Relaxed structures: InGaAlP3

One point defect at a time was put into InGaAlP3: P vacancy (next to 1 Al and 3 Ga); Ga-on-P antisite (next to 1 Al and 3 Ga); Al interstitial. The perfect cell has 24 atoms. Its lattice was held, and the atoms relaxed.

A neutral P vacancy (next to 1 Al and 3 Ga) in InGaAlP3 (P3m1), 24-atom cell, spin-polarized, relaxed in PBEsol (VASP):
{"group": "P3m1", "cell": {"a": 7.912, "c": 9.703}, "sites": [["Al", "1a", 0, 0, 0.29], ["Al", "3d", 0.5006, 0.0012, 0.3296], ["Ga", "1c", "2/3", "1/3", 0.0016], ["Ga", "3d", 0.166, 0.3319, 0.0166], ["In", "1b", "1/3", "2/3", 0.6745], ["In", "3d", 0.3281, 0.164, 0.6612], ["P", "1b", "1/3", "2/3", 0.4068], ["P", "1c", "2/3", "1/3", 0.7568], ["P", "3d", 0.1643, 0.3287, 0.773], ["P", "3d", 0.3246, 0.1623, 0.3965], ["P", "3d", 0.5013, 0.0026, 0.0853]]}

A neutral Ga-on-P antisite (next to 1 Al and 3 Ga) in InGaAlP3 (P3m1), 24-atom cell, relaxed in PBEsol (VASP):
{"group": "P3m1", "cell": {"a": 7.912, "c": 9.703}, "sites": [["Al", "1a", 0, 0, 0.3404], ["Al", "3d", 0.501, 0.002, 0.3276], ["Ga", "1a", 0, 0, 0.0899], ["Ga", "1c", "2/3", "1/3", 0.0083], ["Ga", "3d", 0.171, 0.342, 0.0004], ["In", "1b", "1/3", "2/3", 0.6514], ["In", "3d", 0.3364, 0.1682, 0.668], ["P", "1b", "1/3", "2/3", 0.3934], ["P", "1c", "2/3", "1/3", 0.7705], ["P", "3d", 0.1696, 0.3392, 0.7616], ["P", "3d", 0.3367, 0.1683, 0.4078], ["P", "3d", 0.5003, 0.0006, 0.0833]]}

A neutral Al interstitial in InGaAlP3 (P3m1), 24-atom cell, relaxed in PBEsol (VASP):
25
Lattice="3.9558 -6.8516 0 -7.9115 0 0 0 0 -9.7027" pbc="T T T"
Ga 0 -4.56 -8.863
P -1.953 -3.56 -7.495
P 1.953 -3.56 -7.495
P 0 -0.115 -7.465
P -3.956 -0.066 -7.446
In -3.956 -4.693 -6.509
In -5.942 -1.258 -6.512
In -1.969 -1.258 -6.512
In 0 -4.683 -6.124
P -3.956 -4.665 -3.972
P -5.951 -1.243 -3.975
P -1.96 -1.243 -3.975
P 0 -4.68 -3.664
Al -3.956 -2.365 -3.333
Al -2.035 -5.844 -3.182
Al 2.035 -5.844 -3.182
Al 0 -2.342 -3.175
P -3.956 -2.262 -0.991
P -2.027 -5.825 -0.833
P 2.027 -5.825 -0.833
P 0 -2.359 -0.823
Ga -5.79 -3.459 -0.249
Ga -2.121 -3.459 -0.249
Al -3.956 -0.085 -0.142
Ga 0 -0.113 -0.089
